Computed properties of Hf5Ti3Ta6 (Pm)

This crystal was derived from Ti4Mo3 (R-3m) by replacing 62.5% of the Ti by Hf in an ordered pattern, then replacing Mo by Ta.

The geometry is from r2SCAN (our DFT code, 500 eV cutoff) under symmetry constraints. Single-point runs followed with the hybrid HSE06 (our DFT code). Values from PBEsol (our DFT code) follow a separate relaxation.

Computing times, on virtual CPUs of a shared Intel Xeon server
Method | k-points | One run
r2SCAN (our DFT code) | 7×5×4 | 2.8 min on 4 CPUs
r2SCAN (VASP) | 7×5×4 | not given
PBEsol (our DFT code) | 7×5×4 | 90 s on 4 CPUs
HSE06 (our DFT code) | 7×5×4 | 3.6 min on 12 CPUs
HSE12s (our DFT code) | 7×5×4 | 3.6 min on 12 CPUs
One run is the wall time to compute the 14-atom cell from scratch, at fixed geometry with those k-points, plus any analysis of its bands, orbitals and charges, which differs between methods.

HSE06 tends to make a metal's bands too wide and its moments too large, so a GGA is often nearer to measurement. The density of states is a broadened average over interpolated bands, and can be 20% or more from the value at the Fermi level itself.

The crystal is monoclinic (Pm). Its primitive cell in extended XYZ format, in Å:
14
Lattice="2.2914 3.9688 0 -2.466 1.4238 7.0036 7.3131 -4.2222 -0.0394" pbc="T T T"
Ti -0.074 0.042 6.198
Ti 4.958 -0.216 5.764
Ti 2.298 -1.327 2.265
Hf 4.645 -2.682 1.174
Hf 2.503 1.201 0.859
Hf 7.344 -1.594 1.726
Hf 0.034 2.626 4.825
Hf 2.322 -1.34 5.161
Ta 7.217 -4.167 0.047
Ta 2.406 1.257 6.781
Ta -0.039 0.022 3.091
Ta 4.831 -0.143 2.907
Ta 4.745 -2.74 4.109
Ta 2.415 1.252 3.824

Formation energy (eV/atom): r2SCAN gives 0.116, PBEsol gives 0.107
Volume per atom (Å³): r2SCAN gives 19.32, PBEsol gives 18.71
Density of states within 0.4 eV of E_F (states/eV per atom): r2SCAN gives 1.10, HSE06 gives 0.81, PBEsol gives 1.26

It has no band gap in r2SCAN, and the states at the Fermi level are mainly Ta d, Hf d and Ti d. It has none in HSE06 or HSE12s either.

At 0 K, the machine-learned potential PET-OMat-S finds no imaginary vibration in a supercell of 28 atoms. In r2SCAN it is unstable against its elements.